Relaxed structures: NbC

Biaxial strain was applied to NbC in the (001) plane. Positive strain is tensile. The atoms and the rest of the lattice relaxed, so that the only stress is the imposed one.

NbC (Fm-3m), +1% biaxial strain in the (001) plane, relaxed in PBEsol (our DFT code):
{"group": "I4/mmm", "cell": {"a": 3.178, "c": 4.436}, "sites": [["C", "2b", 0, 0, 0.5], ["Nb", "2a", 0, 0, 0]]}

NbC (Fm-3m), +1% biaxial strain in the (001) plane, relaxed in PBE (VASP):
{"group": "I4/mmm", "cell": {"a": 3.201, "c": 4.467}, "sites": [["C", "2b", 0, 0, 0.5], ["Nb", "2a", 0, 0, 0]]}

NbC (Fm-3m), +1% biaxial strain in the (001) plane, relaxed in r2SCAN (our DFT code):
{"group": "I4/mmm", "cell": {"a": 3.201, "c": 4.465}, "sites": [["C", "2b", 0, 0, 0.5], ["Nb", "2a", 0, 0, 0]]}

NbC (Fm-3m), +2% biaxial strain in the (001) plane, relaxed in PBEsol (our DFT code):
{"group": "I4/mmm", "cell": {"a": 3.209, "c": 4.422}, "sites": [["C", "2b", 0, 0, 0.5], ["Nb", "2a", 0, 0, 0]]}

NbC (Fm-3m), +2% biaxial strain in the (001) plane, relaxed in PBE (VASP):
{"group": "I4/mmm", "cell": {"a": 3.233, "c": 4.452}, "sites": [["C", "2b", 0, 0, 0.5], ["Nb", "2a", 0, 0, 0]]}

NbC (Fm-3m), +2% biaxial strain in the (001) plane, relaxed in r2SCAN (our DFT code):
{"group": "I4/mmm", "cell": {"a": 3.232, "c": 4.45}, "sites": [["C", "2b", 0, 0, 0.5], ["Nb", "2a", 0, 0, 0]]}

NbC (Fm-3m), +3% biaxial strain in the (001) plane, relaxed in PBEsol (our DFT code):
{"group": "I4/mmm", "cell": {"a": 3.241, "c": 4.408}, "sites": [["C", "2b", 0, 0, 0.5], ["Nb", "2a", 0, 0, 0]]}

NbC (Fm-3m), +3% biaxial strain in the (001) plane, relaxed in PBE (VASP):
{"group": "I4/mmm", "cell": {"a": 3.265, "c": 4.438}, "sites": [["C", "2b", 0, 0, 0.5], ["Nb", "2a", 0, 0, 0]]}

NbC (Fm-3m), +3% biaxial strain in the (001) plane, relaxed in r2SCAN (our DFT code):
{"group": "I4/mmm", "cell": {"a": 3.264, "c": 4.435}, "sites": [["C", "2b", 0, 0, 0.5], ["Nb", "2a", 0, 0, 0]]}

NbC (Fm-3m), +3% biaxial strain in the (001) plane, other dimensions held, relaxed in PBEsol (our DFT code):
{"group": "I4/mmm", "cell": {"a": 3.241, "c": 4.45}, "sites": [["C", "2b", 0, 0, 0.5], ["Nb", "2a", 0, 0, 0]]}

NbC (Fm-3m), +3% biaxial strain in the (001) plane, other dimensions held, relaxed in PBE (VASP):
{"group": "I4/mmm", "cell": {"a": 3.265, "c": 4.483}, "sites": [["C", "2b", 0, 0, 0.5], ["Nb", "2a", 0, 0, 0]]}

NbC (Fm-3m), +3% biaxial strain in the (001) plane, other dimensions held, relaxed in r2SCAN (our DFT code):
{"group": "I4/mmm", "cell": {"a": 3.264, "c": 4.482}, "sites": [["C", "2b", 0, 0, 0.5], ["Nb", "2a", 0, 0, 0]]}
